Relaxed structures: CuWO4

In CuWO4, one W atom in 4 was replaced by Zn or Y. All runs used one cell of 24 atoms, in which the atoms and the lattice relaxed.

CuWO4 (P2/c), spin-polarized, not the ground state, relaxed in r2SCAN:
{"group": "P2/c", "cell": {"a": 4.682, "b": 5.513, "c": 5.07, "beta": 95.12}, "sites": [["Cu", "2e", 0, 0.1641, 0.75], ["O", "4g", 0.2493, 0.1091, 0.3701], ["O", "4g", 0.2801, 0.3925, 0.9214], ["W", "2f", 0.5, 0.3147, 0.25]]}

CuWO4 (P2/c), spin-polarized, not the ground state, relaxed in CAM-B3LYP:
{"group": "P2/c", "cell": {"a": 4.738, "b": 5.504, "c": 5.115, "beta": 96.23}, "sites": [["Cu", "2e", 0, 0.1661, 0.75], ["O", "4g", 0.2529, 0.1101, 0.3593], ["O", "4g", 0.2839, 0.392, 0.9196], ["W", "2f", 0.5, 0.3151, 0.25]]}

Zn substituting for W in CuWO4 (P2/c), 1 in 4, spin-polarized, not the ground state, relaxed in r2SCAN:
24
Lattice="-4.1034 0 -5.0736 4.9364 0 -5.2631 4.5199 -5.3974 -0.0948" pbc="T T T"
W 2.962 -3.616 -9.211
Cu 0.729 -0.798 -9.045
O 6.331 -4.767 -8.435
O 1.896 -2.116 -8.18
O 3.843 -3.331 -7.391
O -0.402 -0.516 -7.401
Cu 4.987 -4.618 -6.609
W 2.781 -1.791 -6.508
O 1.544 -0.621 -5.914
O 6.078 -3.373 -5.665
O 1.718 -3.331 -5.624
O -3.076 -0.516 -5.425
O 8.27 -4.767 -4.77
O 3.666 -2.116 -4.835
O 3.752 -4.844 -4.574
O -0.886 -2.072 -4.591
Cu 0.312 -0.848 -3.876
W 2.599 -3.616 -3.805
O 5.913 -4.844 -3.368
O 1.511 -2.072 -3.161
O 3.587 -3.373 -2.277
O -0.919 -0.621 -1.838
Cu 4.677 -4.618 -1.333
Zn 2.364 -1.586 -1.339

Zn substituting for W in CuWO4 (P2/c), 1 in 4, spin-polarized, not the ground state, relaxed in PBEsol:
24
Lattice="-4.1034 0 -5.0652 4.907 0 -5.2306 4.5052 -5.409 -0.0827" pbc="T T T"
W 2.927 -3.617 -9.167
Cu 0.703 -0.802 -9.009
O 6.284 -4.774 -8.374
O 1.867 -2.124 -8.145
O 3.807 -3.336 -7.356
O -0.426 -0.515 -7.391
Cu 4.948 -4.626 -6.566
W 2.755 -1.794 -6.476
O 1.511 -0.624 -5.878
O 6.027 -3.382 -5.628
O 1.703 -3.336 -5.596
O -3.075 -0.515 -5.396
O 3.642 -2.124 -4.807
O 8.236 -4.774 -4.744
O 3.733 -4.855 -4.559
O -0.898 -2.082 -4.59
Cu 0.301 -0.851 -3.861
W 2.582 -3.617 -3.786
O 5.88 -4.855 -3.328
O 1.501 -2.082 -3.132
O 3.586 -3.382 -2.259
O -0.908 -0.624 -1.843
Cu 4.665 -4.626 -1.321
Zn 2.353 -1.59 -1.328

Y substituting for W in CuWO4 (P2/c), 1 in 4, spin-polarized, not the ground state, relaxed in r2SCAN:
24
Lattice="-4.1785 0 -5.0853 5.1551 0 -5.3861 4.6668 -5.4085 -0.1504" pbc="T T T"
W 3.172 -3.66 -9.275
Cu 0.855 -0.775 -9.162
O 6.678 -4.777 -8.655
O 2.072 -2.13 -8.278
O 4.068 -3.348 -7.468
O -0.141 -0.49 -7.531
Cu 5.326 -4.589 -6.752
W 2.944 -1.775 -6.62
O 1.731 -0.591 -5.99
O 6.363 -3.357 -5.759
O 1.82 -3.348 -5.771
O -3.305 -0.49 -5.408
O 3.815 -2.13 -4.961
O 8.543 -4.777 -4.886
O 3.869 -4.883 -4.736
O -0.898 -2.151 -4.503
W 2.716 -3.66 -3.964
Cu 0.366 -0.866 -3.927
O 6.197 -4.883 -3.418
O 1.63 -2.151 -3.351
O 3.703 -3.357 -2.395
O -0.999 -0.591 -1.864
Cu 4.74 -4.589 -1.403
Y 2.455 -1.535 -1.384

Y substituting for W in CuWO4 (P2/c), 1 in 4, spin-polarized, not the ground state, relaxed in PBEsol (doubtful):
24
Lattice="-4.1796 0 -5.0832 5.1206 0 -5.3544 4.6501 -5.3955 -0.1356" pbc="T T T"
W 3.13 -3.638 -9.232
Cu 0.823 -0.776 -9.133
O 6.646 -4.759 -8.584
O 2.046 -2.133 -8.25
O -0.154 -0.504 -7.536
O 4.013 -3.356 -7.442
Cu 5.29 -4.572 -6.721
W 2.913 -1.771 -6.591
O 1.695 -0.597 -5.954
O 1.813 -3.356 -5.741
O 6.324 -3.327 -5.714
O -3.319 -0.504 -5.375
O 8.48 -4.759 -4.869
O 3.781 -2.133 -4.932
O 3.866 -4.897 -4.715
O -0.869 -2.132 -4.506
W 2.697 -3.638 -3.951
Cu 0.353 -0.853 -3.914
O 6.14 -4.897 -3.385
O 1.575 -2.132 -3.322
O 3.682 -3.327 -2.385
O -0.989 -0.597 -1.874
Cu 4.716 -4.572 -1.378
Y 2.443 -1.515 -1.373

Y substituting for W in CuWO4 (P2/c), 1 in 4, spin-polarized, not the ground state, relaxed in HSE06:
24
Lattice="-4.1813 0 -5.0887 5.1797 0 -5.4071 4.6805 -5.392 -0.1592" pbc="T T T"
W 3.185 -3.648 -9.318
Cu 0.874 -0.763 -9.184
O 6.707 -4.768 -8.72
O 2.102 -2.112 -8.304
O 4.097 -3.334 -7.486
O -0.13 -0.485 -7.531
O 4.178 -0.59 -7.229
Cu 5.347 -4.58 -6.785
W 2.964 -1.785 -6.639
O 1.751 -0.59 -6.05
O 6.394 -3.371 -5.804
O 1.832 -3.334 -5.793
O -3.303 -0.485 -5.429
O 3.826 -2.112 -4.975
O 8.582 -4.768 -4.877
O 3.877 -4.824 -4.754
O -0.94 -2.151 -4.508
W 2.743 -3.648 -3.961
Cu 0.374 -0.873 -3.936
O 6.233 -4.824 -3.436
O 1.688 -2.151 -3.363
O 3.716 -3.371 -2.387
Cu 4.763 -4.58 -1.405
Y 2.465 -1.557 -1.392
